Relaxed structures: TiC

The outermost plane of Ti on both faces of a (001) film of TiC was replaced by Zr, Nb or Hf. The film has 12 atoms in its cell. They relaxed, at the in-plane lattice that an earlier step gave it.

A (001) film of TiC, about 13 Å thick, relaxed in PBEsol:
12
Lattice="3.039 0 0 0 3.039 0 0 0 23.7328" pbc="T T F"
C 0 0 6.465
Ti 1.52 1.52 6.581
C 1.52 1.52 8.641
Ti 0 0 8.67
C 0 0 10.783
Ti 1.52 1.52 10.799
Ti 0 0 12.933
C 1.52 1.52 12.95
C 0 0 15.092
Ti 1.52 1.52 15.063
Ti 0 0 17.152
C 1.52 1.52 17.268

A (001) film of TiC, about 13 Å thick, with Zr for the outermost Ti, relaxed in PBEsol:
12
Lattice="3.039 0 0 0 3.039 0 0 0 23.7838" pbc="T T F"
C 0 0 6.377
Zr 1.52 1.52 6.442
Ti 0 0 8.704
C 1.52 1.52 8.668
C 0 0 10.811
Ti 1.52 1.52 10.826
Ti 0 0 12.957
C 1.52 1.52 12.972
C 0 0 15.116
Ti 1.52 1.52 15.08
Zr 0 0 17.342
C 1.52 1.52 17.407

A (001) film of TiC, about 13 Å thick, with Nb for the outermost Ti, relaxed in PBEsol:
12
Lattice="3.039 0 0 0 3.039 0 0 0 23.7838" pbc="T T F"
C 0 0 6.431
Nb 1.52 1.52 6.607
C 1.52 1.52 8.644
Ti 0 0 8.748
C 0 0 10.821
Ti 1.52 1.52 10.837
Ti 0 0 12.947
C 1.52 1.52 12.963
Ti 1.52 1.52 15.036
C 0 0 15.14
Nb 0 0 17.176
C 1.52 1.52 17.352

A (001) film of TiC, about 13 Å thick, with Hf for the outermost Ti, relaxed in PBEsol:
12
Lattice="3.039 0 0 0 3.039 0 0 0 23.7838" pbc="T T F"
C 0 0 6.345
Hf 1.52 1.52 6.474
Ti 0 0 8.707
C 1.52 1.52 8.671
C 0 0 10.809
Ti 1.52 1.52 10.827
Ti 0 0 12.957
C 1.52 1.52 12.975
C 0 0 15.113
Ti 1.52 1.52 15.076
Hf 0 0 17.31
C 1.52 1.52 17.439
